Monoclinic In4O3Te3 from first principles

This crystal was modelled from In4O3S3 (C2; itself made from Au2O3 by substitution) by replacing S by Te.

Method
We optimised the atoms and lattice with plane-wave PBE in VASP, keeping the symmetry. We then ran mBJ (VASP) on the result.

Computing times, on virtual CPUs of a shared server
Method | k-points | One run
PBE (VASP) | 9×9×4 | 7 min on 8 CPUs
mBJ (VASP) | 9×9×4 | 22 min on 12 CPUs
One run is the wall time to compute the 10-atom cell from scratch, at fixed geometry with those k-points, plus any analysis of its bands, orbitals and charges, which differs between methods.

An atom moved by 1.2 Å as the cell relaxed, so its bonds may not be those that it was built with. The cell's proportions changed by 81% as it relaxed. Spin-orbit coupling is left out of the properties listed below, though the crystal holds Te.

Structure
Monoclinic, C2 (No. 5), with a = 12.707 Å, b = 5.113 Å, c = 7.539 Å, β = 97.1°
O 2b (0, 0.666, 1/2), 4c (0.3080, 0.772, 0.112)
Te 2a (0, 0.736, 0), 4c (0.1352, 0.093, 0.385)
In 4c (0.1974, 0.472, 0.146), 4c (0.0606, 0.393, 0.699)

Properties
Method | Band gap (eV) | Formation energy (eV/atom) | Volume per atom (Å³)
PBE | 0.06 | −0.658 | 24.30
mBJ | 0.56 | n/a | n/a

The machine-learned potential SevenNet-l3i5 has no result, as it relaxes the crystal to another structure.